Relaxed structures: Cu3PSSe3

In Cu3PSSe3, one Se atom in 12 (site 1 of 2) was replaced by Cl, Te or Bi. All runs used one cell of 32 atoms, in which the atoms and the lattice relaxed.

Cl substituting for Se (site 1 of 2) in Cu3PSSe3 (Cm), 1 in 12, relaxed in r2SCAN:
32
Lattice="0 7.6274 0 -7.6624 -3.8137 5.249 7.8933 3.8137 5.3962" pbc="T T T"
Cu -0.018 0 0.035
P 0.08 3.814 0.092
Se 0.125 1.951 1.445
Se 0.125 5.676 1.445
Cu -1.881 2.058 2.714
Cu -1.881 5.57 2.714
Cu 2.109 1.786 2.798
Cu 2.109 5.842 2.798
Cl -2.31 0 3.754
Se -5.486 3.814 4.034
S -5.863 0 4.14
S -1.837 3.814 4.108
Se 2.281 3.814 4.061
S 5.93 3.814 4.167
S 2.16 7.627 4.157
P -3.576 3.814 5.337
P 0.363 7.627 5.292
Cu 4.102 7.627 5.296
Cu -3.974 0 5.36
Cu 0.138 3.814 5.368
P 4.169 3.814 5.36
Se 0.361 1.815 6.709
Se -3.592 1.97 6.672
Se 4.088 1.953 6.675
Se -3.592 5.657 6.672
Se 4.088 5.674 6.675
Se 0.361 5.813 6.709
Cu -1.614 1.773 8.03
Cu -1.614 5.854 8.03
Cu 2.229 2.024 8.175
Cu 2.229 5.604 8.175
Se -1.489 3.814 9.33

Cl substituting for Se (site 1 of 2) in Cu3PSSe3 (Cm), 1 in 12, relaxed in PBEsol:
32
Lattice="0 7.566 0 -7.5949 -3.783 5.2103 7.8263 3.783 5.3602" pbc="T T T"
Cu -0.01 0 0.023
P 0.072 3.783 0.093
Se 0.13 1.912 1.447
Se 0.13 5.654 1.447
Cu -1.859 2.033 2.701
Cu -1.859 5.533 2.701
Cu 2.092 1.774 2.784
Cu 2.092 5.792 2.784
Cl -2.283 0 3.729
Se -5.469 3.783 3.988
Se 2.235 3.783 4.027
S -5.793 0 4.099
S -1.789 3.783 4.064
S 5.914 3.783 4.129
S 2.161 7.566 4.117
P 0.337 7.566 5.227
Cu -3.931 0 5.313
P -3.541 3.783 5.297
Cu 0.14 3.783 5.32
P 4.14 3.783 5.333
Cu 4.07 7.566 5.264
Se -3.562 1.932 6.638
Se -3.562 5.634 6.638
Se 0.355 1.812 6.662
Se 4.054 5.649 6.653
Se 0.355 5.754 6.662
Se 4.054 9.483 6.653
Cu -1.6 1.756 7.976
Cu -1.6 5.81 7.976
Cu 2.2 2.01 8.123
Cu 2.2 5.556 8.123
Se -1.501 3.783 9.24

Te substituting for Se (site 1 of 2) in Cu3PSSe3 (Cm), 1 in 12, relaxed in r2SCAN:
32
Lattice="0 7.7279 0 -7.6132 -3.8639 5.3548 7.7429 3.8639 5.3596" pbc="T T T"
Se 0.108 2.025 1.348
Se 0.108 5.703 1.348
Cu -1.834 2.176 2.707
Cu -1.834 5.552 2.707
Cu 2.001 1.821 2.822
Cu 2.001 5.907 2.822
Te -1.728 0 3.98
S -5.722 0 4.145
Se -5.483 3.864 4.071
Se 2.171 3.864 4.064
S 5.779 3.864 4.146
S 1.963 7.728 4.149
S -1.889 3.864 4.186
Cu -7.597 3.864 5.347
Cu 3.946 7.728 5.304
P -7.447 0 5.364
Cu -3.831 0 5.426
P -3.627 3.864 5.414
Cu 0.094 3.864 5.384
P 4.051 3.864 5.381
P 0.28 7.728 5.445
Se 3.981 1.995 6.688
Se 3.981 5.732 6.688
Se 0.198 1.856 6.766
Se -3.681 2.026 6.767
Se -3.681 5.702 6.767
Se 0.198 5.871 6.766
Cu -1.743 1.81 8.164
Cu 2.111 2.041 8.186
Cu 2.111 5.687 8.186
Cu -1.743 5.917 8.164
Se -1.571 3.864 9.398

Te substituting for Se (site 1 of 2) in Cu3PSSe3 (Cm), 1 in 12, relaxed in PBEsol:
32
Lattice="0 7.6729 0 -7.548 -3.8364 5.3154 7.678 3.8364 5.322" pbc="T T T"
Se 0.104 1.988 1.353
Se 0.104 5.685 1.353
Cu -1.828 2.171 2.684
Cu -1.828 5.502 2.684
Cu 1.979 1.81 2.804
Cu 1.979 5.863 2.804
Te -1.716 0 3.932
Se -5.456 3.836 4.029
Se 2.139 3.836 4.023
S -5.646 0 4.102
S -1.843 3.836 4.148
S 5.762 3.836 4.106
S 1.974 7.673 4.102
P -7.376 0 5.327
Cu -7.528 3.836 5.309
Cu 0.102 3.836 5.344
P 4.026 3.836 5.348
Cu 3.918 7.673 5.262
Cu -3.793 0 5.385
P -3.59 3.836 5.377
P 0.285 7.673 5.404
Se 0.19 1.866 6.727
Se -3.652 1.987 6.729
Se 3.938 1.956 6.652
Se -3.652 5.686 6.729
Se 3.938 5.717 6.652
Se 0.19 5.807 6.727
Cu -1.733 1.797 8.108
Cu 2.085 2.026 8.132
Cu 2.085 5.647 8.132
Cu -1.733 5.876 8.108
Se -1.573 3.836 9.316

Te substituting for Se (site 1 of 2) in Cu3PSSe3 (Cm), 1 in 12, relaxed in HSE06:
32
Lattice="0 7.7928 0 -7.6896 -3.8964 5.3535 7.8264 3.8964 5.3665" pbc="T T T"
Se 0.106 2.083 1.334
Se 0.106 5.709 1.334
Cu -1.858 2.191 2.705
Cu -1.858 5.602 2.705
Cu 2.021 1.834 2.818
Cu 2.021 5.959 2.818
Te -1.709 0 3.987
Se -5.489 3.896 4.091
Se 2.246 3.896 4.078
S -5.821 0 4.164
S -1.951 3.896 4.216
S 5.795 3.896 4.173
S 1.947 7.793 4.184
Cu 4.004 7.793 5.32
P -7.529 0 5.364
Cu -3.862 0 5.42
Cu -7.671 3.896 5.363
P -3.668 3.896 5.417
Cu 0.11 3.896 5.402
P 4.087 3.896 5.381
P 0.274 7.793 5.445
Se -3.715 2.083 6.747
Se 4.027 2.059 6.674
Se -3.715 5.71 6.747
Se 4.027 5.734 6.674
Se 0.208 1.828 6.753
Se 0.208 5.965 6.753
Cu -1.759 1.829 8.157
Cu 2.139 2.054 8.189
Cu 2.139 5.738 8.189
Cu -1.759 5.964 8.157
Se -1.532 3.896 9.416

Bi substituting for Se (site 1 of 2) in Cu3PSSe3 (Cm), 1 in 12, relaxed in r2SCAN:
32
Lattice="0 7.6789 0 -7.6475 -3.8394 5.3787 7.7846 3.8394 5.3933" pbc="T T T"
Cu -0.002 0 0.03
Se 0.091 2.004 1.385
Se 0.091 5.675 1.385
Cu -1.862 2.362 2.661
Cu -1.862 5.317 2.661
Cu 2.001 1.799 2.838
Cu 2.001 5.88 2.838
Bi -1.832 0 3.83
Se -5.512 3.839 4.115
Se 2.206 3.839 4.09
S -5.732 0 4.162
S 5.823 3.839 4.174
S 2.007 7.679 4.2
S -1.845 3.839 4.292
Cu 4.003 7.679 5.323
P -7.46 0 5.364
P 4.092 3.839 5.398
P 0.26 7.679 5.43
Cu -3.867 0 5.466
P -3.665 3.839 5.471
Cu 0.172 3.839 5.47
Se 3.987 1.975 6.725
Se 3.987 5.704 6.725
Se 0.218 1.831 6.816
Se -3.696 2 6.819
Se -3.696 5.679 6.819
Se 0.218 5.848 6.816
Cu -1.735 1.797 8.194
Cu 2.121 2.016 8.235
Cu 2.121 5.663 8.235
Cu -1.735 5.882 8.194
Se -1.565 3.839 9.45

Bi substituting for Se (site 1 of 2) in Cu3PSSe3 (Cm), 1 in 12, relaxed in PBEsol:
32
Lattice="0 7.6244 0 -7.5864 -3.8122 5.3362 7.7254 3.8122 5.355" pbc="T T T"
Cu -0.002 0 0.034
Se 0.078 1.964 1.404
Se 0.078 5.66 1.404
Cu -1.871 2.392 2.625
Cu -1.871 5.232 2.625
Cu 1.983 1.785 2.817
Cu 1.983 5.839 2.817
Bi -1.803 0 3.746
Se 2.173 3.812 4.047
S -5.656 0 4.106
Se -5.505 3.812 4.077
S 5.816 3.812 4.136
S 2.036 7.624 4.154
S -1.796 3.812 4.279
P -7.381 0 5.331
Cu 3.998 7.624 5.283
Cu -3.826 0 5.407
P -3.636 3.812 5.44
Cu 0.188 3.812 5.432
P 4.071 3.812 5.366
P 0.272 7.624 5.371
Se 3.94 1.931 6.694
Se 3.94 5.693 6.694
Se 0.208 1.83 6.771
Se -3.668 1.95 6.78
Se -3.668 5.674 6.78
Se 0.208 5.794 6.771
Cu -1.727 1.781 8.136
Cu -1.727 5.843 8.136
Cu 2.091 1.996 8.179
Cu 2.091 5.628 8.179
Se -1.554 3.812 9.361

Bi substituting for Se (site 1 of 2) in Cu3PSSe3 (Cm), 1 in 12, relaxed in HSE06:
32
Lattice="0 7.7304 0 -7.7329 -3.8652 5.3808 7.87 3.8652 5.3933" pbc="T T T"
Cu -0.007 0 0.057
Se 0.086 2.059 1.373
Se 0.086 5.671 1.373
Cu -1.899 2.405 2.634
Cu -1.899 5.325 2.634
Cu 2.018 1.789 2.833
Cu 2.018 5.942 2.833
Bi -1.816 0 3.802
Se -5.517 3.865 4.137
Se 2.291 3.865 4.092
S -5.843 0 4.196
S 5.838 3.865 4.2
S -1.92 3.865 4.321
S 2.002 7.73 4.251
P -7.553 0 5.378
Cu -3.877 0 5.433
P 4.128 3.865 5.393
P 0.253 7.73 5.432
Cu 4.075 7.73 5.356
P -3.71 3.865 5.473
Cu 0.226 3.865 5.5
Se 4.023 2.043 6.716
Se 4.023 5.687 6.716
Se 0.22 1.804 6.803
Se -3.744 2.05 6.797
Se -3.744 5.68 6.797
Se 0.22 5.927 6.803
Cu -1.76 1.815 8.18
Cu 2.134 2.033 8.239
Cu 2.134 5.697 8.239
Cu -1.76 5.916 8.18
Se -1.532 3.865 9.475
